Relaxed structures: ScAgO2

In ScAgO2, every Sc atom was replaced by Ga, Y or Bi. Each began in the structure of ScAgO2, and the atoms and the lattice relaxed within its symmetry.

YAgO2 (P63/mmc), relaxed in PBE (VASP):
{"group": "P6_3/mmc", "cell": {"a": 3.531, "c": 12.454}, "sites": [["Ag", "2c", "1/3", "2/3", 0.25], ["O", "4f", "1/3", "2/3", 0.0837], ["Y", "2a", 0, 0, 0]]}

BiAgO2 (P63/mmc), unstable to distortion according to a learned potential, relaxed in PBE (VASP):
{"group": "P6_3/mmc", "cell": {"a": 3.696, "c": 12.811}, "sites": [["Ag", "2c", "1/3", "2/3", 0.25], ["Bi", "2a", 0, 0, 0], ["O", "4f", "1/3", "2/3", 0.0882]]}

GaAgO2 (P63/mmc), held on the lattice of ScAgO2, relaxed in PBE (VASP):
{"group": "P6_3/mmc", "cell": {"a": 3.241, "c": 12.461}, "sites": [["Ag", "2c", "1/3", "2/3", 0.25], ["Ga", "2a", 0, 0, 0], ["O", "4f", "1/3", "2/3", 0.078]]}
